Relaxed structures: Ta2WN3

In Ta2WN3, one W atom in 6 was replaced by Ti, Sb or Hf. All runs used one cell of 36 atoms, in which the atoms and the lattice relaxed.

Ta2WN3 (P3), relaxed in r2SCAN:
{"group": "P3", "cell": {"a": 5.168, "c": 2.903}, "sites": [["N", "3d", 0.3315, 0.2738, 0.9999], ["Ta", "1b", "1/3", "2/3", 0.9997], ["Ta", "1c", "2/3", "1/3", 0.5003], ["W", "1a", 0, 0, 0.5002]]}

Ta2WN3 (P3), relaxed in PBEsol:
{"group": "P3", "cell": {"a": 5.145, "c": 2.889}, "sites": [["N", "3d", 0.3306, 0.2717, 0], ["Ta", "1b", "1/3", "2/3", 0.9996], ["Ta", "1c", "2/3", "1/3", 0.5002], ["W", "1a", 0, 0, 0.5002]]}

Ta2WN3 (P3), relaxed in r2SCAN+SOC:
{"group": "P3", "cell": {"a": 5.168, "c": 2.902}, "sites": [["N", "3d", 0.0577, 0.726, 0.0001], ["Ta", "1b", "1/3", "2/3", 0.4997], ["Ta", "1c", "2/3", "1/3", 0.0004], ["W", "1a", 0, 0, 0.4997]]}

Ta2WN3 (P3), relaxed in HSE06:
{"group": "P3", "cell": {"a": 5.148, "c": 2.894}, "sites": [["N", "3d", 0.3314, 0.2728, 0.9999], ["Ta", "1b", "1/3", "2/3", 0.9995], ["Ta", "1c", "2/3", "1/3", 0.5003], ["W", "1a", 0, 0, 0.5003]]}

Ti substituting for W in Ta2WN3 (P3), 1 in 6, relaxed in r2SCAN:
{"group": "R3", "cell": {"a": 8.955, "c": 17.328}, "sites": [["N", "9b", 0.0704, 0.2021, 0.8332], ["N", "9b", 0.0706, 0.2019, 0.0003], ["N", "9b", 0.0719, 0.2007, 0.6673], ["N", "9b", 0.0722, 0.201, 0.4996], ["N", "9b", 0.073, 0.2013, 0.1667], ["N", "9b", 0.0732, 0.202, 0.3329], ["Ta", "9b", 0.0002, 0.333, 0.0834], ["Ta", "9b", 0.0004, 0.6684, 0.8334], ["Ta", "9b", 0.0013, 0.3337, 0.5834], ["Ta", "9b", 0.0015, 0.6667, 0.6665], ["Ti", "3a", 0, 0, 0.9167], ["W", "3a", 0, 0, 0.0817], ["W", "3a", 0, 0, 0.2498], ["W", "3a", 0, 0, 0.4159], ["W", "3a", 0, 0, 0.5836], ["W", "3a", 0, 0, 0.7525]]}

Ti substituting for W in Ta2WN3 (P3), 1 in 6, relaxed in PBEsol:
{"group": "R3", "cell": {"a": 8.913, "c": 17.248}, "sites": [["N", "9b", 0.0694, 0.2009, 0.8333], ["N", "9b", 0.0695, 0.2008, 0.0002], ["N", "9b", 0.0709, 0.1998, 0.6672], ["N", "9b", 0.0713, 0.2002, 0.4997], ["N", "9b", 0.0718, 0.2003, 0.1666], ["N", "9b", 0.072, 0.201, 0.3329], ["Ta", "9b", 0.0001, 0.3331, 0.0834], ["Ta", "9b", 0.0005, 0.6683, 0.8334], ["Ta", "9b", 0.0014, 0.6667, 0.6665], ["Ta", "9b", 0.0015, 0.3342, 0.5834], ["Ti", "3a", 0, 0, 0.9168], ["W", "3a", 0, 0, 0.0817], ["W", "3a", 0, 0, 0.2498], ["W", "3a", 0, 0, 0.416], ["W", "3a", 0, 0, 0.5836], ["W", "3a", 0, 0, 0.7524]]}

Ti substituting for W in Ta2WN3 (P3), 1 in 6, relaxed in r2SCAN+SOC:
{"group": "R3", "cell": {"a": 8.951, "c": 17.329}, "sites": [["N", "9b", 0.0705, 0.2022, 0.8333], ["N", "9b", 0.0706, 0.202, 0.0002], ["N", "9b", 0.0718, 0.2008, 0.6673], ["N", "9b", 0.0722, 0.2011, 0.4996], ["N", "9b", 0.073, 0.2013, 0.1666], ["N", "9b", 0.0732, 0.2021, 0.333], ["Ta", "9b", 0.0002, 0.333, 0.0834], ["Ta", "9b", 0.0003, 0.6683, 0.8334], ["Ta", "9b", 0.0011, 0.3337, 0.5834], ["Ta", "9b", 0.0015, 0.6668, 0.6666], ["Ti", "3a", 0, 0, 0.9168], ["W", "3a", 0, 0, 0.0816], ["W", "3a", 0, 0, 0.2498], ["W", "3a", 0, 0, 0.4159], ["W", "3a", 0, 0, 0.5836], ["W", "3a", 0, 0, 0.7524]]}

Ti substituting for W in Ta2WN3 (P3), 1 in 6, relaxed in HSE06:
{"group": "R3", "cell": {"a": 8.92, "c": 17.27}, "sites": [["N", "9b", 0.0699, 0.2016, 0.8333], ["N", "9b", 0.07, 0.2014, 0.0002], ["N", "9b", 0.0713, 0.2002, 0.6674], ["N", "9b", 0.0715, 0.2004, 0.4994], ["N", "9b", 0.0724, 0.2008, 0.1667], ["N", "9b", 0.0724, 0.2017, 0.3329], ["Ta", "9b", 0.0001, 0.3328, 0.0834], ["Ta", "9b", 0.0002, 0.6682, 0.8335], ["Ta", "9b", 0.0013, 0.6667, 0.6665], ["Ta", "9b", 0.0016, 0.3337, 0.5834], ["Ti", "3a", 0, 0, 0.9167], ["W", "3a", 0, 0, 0.0817], ["W", "3a", 0, 0, 0.2499], ["W", "3a", 0, 0, 0.4157], ["W", "3a", 0, 0, 0.5835], ["W", "3a", 0, 0, 0.7525]]}

Sb substituting for W in Ta2WN3 (P3), 1 in 6, relaxed in r2SCAN:
{"group": "R3", "cell": {"a": 9.009, "c": 17.583}, "sites": [["N", "9b", 0.072, 0.2025, 0.6659], ["N", "9b", 0.0723, 0.2003, 0.3324], ["N", "9b", 0.0728, 0.2004, 0.5007], ["N", "9b", 0.0731, 0.2022, 0.168], ["N", "9b", 0.0762, 0.2118, 0.8257], ["N", "9b", 0.0781, 0.2121, 0.0071], ["Sb", "3a", 0, 0, 0.9165], ["Ta", "9b", 0.0004, 0.6654, 0.8328], ["Ta", "9b", 0.0008, 0.3338, 0.2501], ["Ta", "9b", 0.0025, 0.6689, 0.3339], ["Ta", "9b", 0.0042, 0.3362, 0.0835], ["W", "3a", 0, 0, 0.0854], ["W", "3a", 0, 0, 0.2501], ["W", "3a", 0, 0, 0.4166], ["W", "3a", 0, 0, 0.5836], ["W", "3a", 0, 0, 0.7475]]}

Sb substituting for W in Ta2WN3 (P3), 1 in 6, relaxed in PBEsol:
{"group": "R3", "cell": {"a": 8.969, "c": 17.496}, "sites": [["N", "9b", 0.0707, 0.2016, 0.6658], ["N", "9b", 0.0709, 0.1992, 0.3325], ["N", "9b", 0.0716, 0.1995, 0.5008], ["N", "9b", 0.0717, 0.2011, 0.168], ["N", "9b", 0.0756, 0.2108, 0.8256], ["N", "9b", 0.0776, 0.2111, 0.0071], ["Sb", "3a", 0, 0, 0.9165], ["Ta", "9b", 0.0002, 0.6649, 0.8328], ["Ta", "9b", 0.0003, 0.3335, 0.9168], ["Ta", "9b", 0.003, 0.6691, 0.3339], ["Ta", "9b", 0.0043, 0.3365, 0.0835], ["W", "3a", 0, 0, 0.0854], ["W", "3a", 0, 0, 0.2501], ["W", "3a", 0, 0, 0.4166], ["W", "3a", 0, 0, 0.5836], ["W", "3a", 0, 0, 0.7475]]}

Sb substituting for W in Ta2WN3 (P3), 1 in 6, relaxed in r2SCAN+SOC:
{"group": "R3", "cell": {"a": 9.006, "c": 17.585}, "sites": [["N", "9b", 0.072, 0.2026, 0.6659], ["N", "9b", 0.0723, 0.2004, 0.3325], ["N", "9b", 0.0727, 0.2005, 0.5007], ["N", "9b", 0.0732, 0.2023, 0.168], ["N", "9b", 0.0764, 0.212, 0.8257], ["N", "9b", 0.0783, 0.2123, 0.0071], ["Sb", "3a", 0, 0, 0.9165], ["Ta", "9b", 0.0003, 0.6653, 0.8328], ["Ta", "9b", 0.0007, 0.3336, 0.2501], ["Ta", "9b", 0.0026, 0.6689, 0.3339], ["Ta", "9b", 0.0042, 0.3362, 0.0835], ["W", "3a", 0, 0, 0.0854], ["W", "3a", 0, 0, 0.2501], ["W", "3a", 0, 0, 0.4167], ["W", "3a", 0, 0, 0.5836], ["W", "3a", 0, 0, 0.7475]]}

Sb substituting for W in Ta2WN3 (P3), 1 in 6, relaxed in HSE06:
{"group": "R3", "cell": {"a": 8.974, "c": 17.524}, "sites": [["N", "9b", 0.0713, 0.2019, 0.6661], ["N", "9b", 0.0716, 0.1999, 0.3323], ["N", "9b", 0.072, 0.1997, 0.5006], ["N", "9b", 0.0725, 0.2018, 0.168], ["N", "9b", 0.0757, 0.2116, 0.8258], ["N", "9b", 0.0776, 0.2118, 0.0069], ["Sb", "3a", 0, 0, 0.9165], ["Ta", "9b", 0.0002, 0.6652, 0.8327], ["Ta", "9b", 0.0009, 0.3341, 0.2501], ["Ta", "9b", 0.0026, 0.6689, 0.334], ["Ta", "9b", 0.0041, 0.336, 0.0835], ["W", "3a", 0, 0, 0.0852], ["W", "3a", 0, 0, 0.25], ["W", "3a", 0, 0, 0.4166], ["W", "3a", 0, 0, 0.5837], ["W", "3a", 0, 0, 0.7477]]}

Hf substituting for W in Ta2WN3 (P3), 1 in 6, relaxed in r2SCAN:
{"group": "R3", "cell": {"a": 8.981, "c": 17.421}, "sites": [["Hf", "3a", 0, 0, 0.9168], ["N", "9b", 0.0713, 0.2052, 0.8314], ["N", "9b", 0.0716, 0.2008, 0.6671], ["N", "9b", 0.0719, 0.2051, 0.002], ["N", "9b", 0.0721, 0.2004, 0.4993], ["N", "9b", 0.0736, 0.2019, 0.333], ["N", "9b", 0.0736, 0.2016, 0.1671], ["Ta", "9b", 0, 0.6674, 0.8331], ["Ta", "9b", 0.0007, 0.6673, 0.6669], ["Ta", "9b", 0.0011, 0.3338, 0.0834], ["Ta", "9b", 0.003, 0.3349, 0.25], ["W", "3a", 0, 0, 0.0836], ["W", "3a", 0, 0, 0.2502], ["W", "3a", 0, 0, 0.4157], ["W", "3a", 0, 0, 0.5832], ["W", "3a", 0, 0, 0.7505]]}

Hf substituting for W in Ta2WN3 (P3), 1 in 6, relaxed in PBEsol:
{"group": "R3", "cell": {"a": 8.94, "c": 17.341}, "sites": [["Hf", "3a", 0, 0, 0.9168], ["N", "9b", 0.0705, 0.2, 0.6669], ["N", "9b", 0.0705, 0.2043, 0.8313], ["N", "9b", 0.0711, 0.1997, 0.4996], ["N", "9b", 0.0712, 0.2043, 0.0022], ["N", "9b", 0.0724, 0.2006, 0.167], ["N", "9b", 0.0724, 0.2007, 0.333], ["Ta", "9b", 0.0001, 0.6661, 0.3336], ["Ta", "9b", 0.0001, 0.6673, 0.833], ["Ta", "9b", 0.0012, 0.3341, 0.0834], ["Ta", "9b", 0.0021, 0.3342, 0.25], ["W", "3a", 0, 0, 0.0835], ["W", "3a", 0, 0, 0.2501], ["W", "3a", 0, 0, 0.4159], ["W", "3a", 0, 0, 0.5833], ["W", "3a", 0, 0, 0.7505]]}

Hf substituting for W in Ta2WN3 (P3), 1 in 6, relaxed in r2SCAN+SOC:
{"group": "R3", "cell": {"a": 8.978, "c": 17.422}, "sites": [["Hf", "3a", 0, 0, 0.9167], ["N", "9b", 0.0715, 0.2053, 0.8314], ["N", "9b", 0.0715, 0.2008, 0.6671], ["N", "9b", 0.072, 0.2005, 0.4994], ["N", "9b", 0.072, 0.2052, 0.002], ["N", "9b", 0.0737, 0.2019, 0.333], ["N", "9b", 0.0737, 0.2016, 0.1671], ["Ta", "9b", 0.0007, 0.6673, 0.667], ["Ta", "9b", 0.0007, 0.6667, 0.4997], ["Ta", "9b", 0.0011, 0.3338, 0.0834], ["Ta", "9b", 0.003, 0.3347, 0.25], ["W", "3a", 0, 0, 0.0835], ["W", "3a", 0, 0, 0.2502], ["W", "3a", 0, 0, 0.4158], ["W", "3a", 0, 0, 0.5832], ["W", "3a", 0, 0, 0.7505]]}

Hf substituting for W in Ta2WN3 (P3), 1 in 6, relaxed in HSE06:
{"group": "R3", "cell": {"a": 8.946, "c": 17.374}, "sites": [["Hf", "3a", 0, 0, 0.9167], ["N", "9b", 0.0708, 0.2002, 0.6672], ["N", "9b", 0.0709, 0.2051, 0.8313], ["N", "9b", 0.0713, 0.1998, 0.4992], ["N", "9b", 0.0715, 0.205, 0.0021], ["N", "9b", 0.073, 0.2015, 0.3329], ["N", "9b", 0.0731, 0.2011, 0.1672], ["Ta", "9b", 0.0001, 0.6661, 0.3336], ["Ta", "9b", 0.0006, 0.6668, 0.4998], ["Ta", "9b", 0.0011, 0.3338, 0.0834], ["Ta", "9b", 0.0031, 0.3351, 0.25], ["W", "3a", 0, 0, 0.0835], ["W", "3a", 0, 0, 0.2503], ["W", "3a", 0, 0, 0.4156], ["W", "3a", 0, 0, 0.5833], ["W", "3a", 0, 0, 0.7507]]}
